Relaxed structures: BaV2F6

One point defect at a time was put into BaV2F6: F vacancy; V vacancy; H interstitial. The perfect cell has 27 atoms. Its lattice was held, and the atoms relaxed.

BaV2F6 (P-31m), spin-polarized, not the ground state, relaxed in r2SCAN:
{"group": "P-31m", "cell": {"a": 5.523, "c": 5.525}, "sites": [["Ba", "1a", 0, 0, 0], ["F", "6k", 0, 0.366, 0.2975], ["V", "2d", "1/3", "2/3", 0.5]]}

BaV2F6 (P-31m), spin-polarized, not the ground state, relaxed in PBEsol:
{"group": "P-31m", "cell": {"a": 5.523, "c": 5.407}, "sites": [["Ba", "1a", 0, 0, 0], ["F", "6k", 0, 0.3634, 0.3002], ["V", "2d", "1/3", "2/3", 0.5]]}

A neutral F vacancy in BaV2F6 (P-31m), 27-atom cell, spin-polarized, not the ground state, relaxed in r2SCAN:
26
Lattice="-2.7613 -4.7827 5.5249 5.5226 0 5.5249 -2.7613 4.7827 5.5249" pbc="T T T"
F -1.749 -3.032 3.89
F 3.59 0 3.912
F -1.749 3.032 3.89
Ba -0.037 0 5.542
F -1.018 -1.823 7.15
F -1.018 1.823 7.15
F 1.761 -3.055 7.168
F -3.464 0 7.172
F 1.989 0 7.181
F 1.761 3.055 7.168
V -0.008 -3.295 8.249
V -0.008 3.295 8.249
V -2.749 -1.611 8.296
V 2.734 -1.601 8.29
V -2.749 1.611 8.296
V 2.734 1.601 8.29
F 0.948 -1.764 9.345
F 0.948 1.764 9.345
F -1.738 -3.064 9.403
F -2.01 0 9.4
F 3.437 0 9.436
F -1.738 3.064 9.403
Ba 0.039 0 11.032
Ba -5.414 0 11.121
F 1.749 -3.057 12.716
F 1.749 3.057 12.716

A neutral F vacancy in BaV2F6 (P-31m), 27-atom cell, spin-polarized, not the ground state, relaxed in PBEsol:
26
Lattice="-2.7614 -4.783 5.4071 5.5229 0 5.4071 -2.7614 4.783 5.4071" pbc="T T T"
F -1.759 -3.049 3.787
F 3.597 0 3.8
F -1.759 3.049 3.787
Ba -0.036 0 5.428
F 1.761 -3.066 7.034
F -1.009 -1.812 7.013
F -3.488 0 7.038
F 1.979 0 7.041
F -1.009 1.812 7.013
F 1.761 3.066 7.034
V -0.01 -3.297 8.073
V -2.751 -1.613 8.117
V 2.734 -1.6 8.115
V -2.751 1.613 8.117
V 2.734 1.6 8.115
V -0.01 3.297 8.073
F 0.944 -1.743 9.138
F 0.944 1.743 9.138
F -1.743 -3.078 9.191
F -1.998 0 9.178
F 3.467 0 9.213
F -1.743 3.078 9.191
Ba 0.021 0 10.802
Ba -5.397 0 10.889
F 1.757 -3.077 12.464
F 1.757 3.077 12.464

A neutral V vacancy in BaV2F6 (P-31m), 27-atom cell, spin-polarized, not the ground state, relaxed in r2SCAN:
{"group": "R32", "cell": {"a": 9.565, "c": 16.575}, "sites": [["Ba", "9e", 0, 0.6465, 0.5], ["F", "18f", 0.0812, 0.2513, 0.08], ["F", "18f", 0.0843, 0.2044, 0.727], ["F", "18f", 0.1051, 0.2222, 0.3981], ["V", "6c", 0, 0, 0.3415], ["V", "9d", 0, 0.339, 0]]}

A neutral V vacancy in BaV2F6 (P-31m), 27-atom cell, spin-polarized, not the ground state, relaxed in PBEsol:
{"group": "R32", "cell": {"a": 9.566, "c": 16.221}, "sites": [["Ba", "9d", 0, 0.6499, 0], ["F", "18f", 0.0763, 0.4969, 0.2458], ["F", "18f", 0.0814, 0.2031, 0.2298], ["F", "18f", 0.1049, 0.2171, 0.8976], ["V", "6c", 0, 0, 0.1611], ["V", "9e", 0, 0.3421, 0.5]]}

A neutral H interstitial in BaV2F6 (P-31m), 27-atom cell, spin-polarized, not the ground state, relaxed in r2SCAN:
28
Lattice="-2.7613 -4.7827 5.5249 5.5226 0 5.5249 -2.7613 4.7827 5.5249" pbc="T T T"
F 0.752 -1.302 3.123
F -1.73 2.997 3.946
F -1.664 -3.007 4.011
F 3.436 -0.062 4.011
Ba 0.15 -0.259 5.5
Ba -2.68 4.642 5.729
F -1.004 1.739 7.125
F -3.526 -0.073 7.295
F 1.826 3.017 7.295
F -0.946 -1.796 7.362
F 2.028 -0.079 7.362
H 1.829 -3.167 7.788
V -2.78 1.596 8.249
V 0.008 3.205 8.249
V -2.73 -1.646 8.372
V 2.791 1.541 8.372
V 0.14 -3.165 8.464
V 2.671 -1.704 8.464
F -1.701 -3.096 9.442
F 3.532 -0.075 9.442
F -2.013 -0.006 9.366
F 1.012 1.74 9.366
F 0.987 -1.71 9.671
F -1.378 2.386 10.879
Ba -0.16 0.278 11.22
F -3.149 0.114 12.617
F 1.476 2.784 12.617
F 1.821 -3.153 12.839

A neutral H interstitial in BaV2F6 (P-31m), 27-atom cell, spin-polarized, not the ground state, relaxed in PBEsol:
28
Lattice="-2.7614 -4.783 5.4071 5.5229 0 5.4071 -2.7614 4.783 5.4071" pbc="T T T"
F 0.766 -1.328 3.041
F -1.74 3.013 3.848
F -1.664 -3.019 3.915
F 3.447 -0.068 3.915
Ba 0.157 -0.272 5.383
Ba -2.685 4.651 5.602
F -0.993 1.719 6.97
F -0.942 -1.786 7.218
F -3.541 -0.075 7.151
F 2.018 -0.077 7.218
F 1.836 3.029 7.151
H 1.847 -3.2 7.66
V -2.777 1.595 8.055
V 0.007 3.202 8.055
V -2.728 -1.646 8.197
V 2.789 1.54 8.197
V 0.153 -3.157 8.286
V 2.657 -1.711 8.286
F -1.712 -3.121 9.22
F 3.559 -0.078 9.22
F -2.009 0.004 9.155
F 1.001 1.742 9.155
F 0.97 -1.68 9.445
F -1.382 2.393 10.701
Ba -0.175 0.304 10.993
F -3.162 0.12 12.351
F 1.477 2.799 12.351
F 1.821 -3.153 12.573
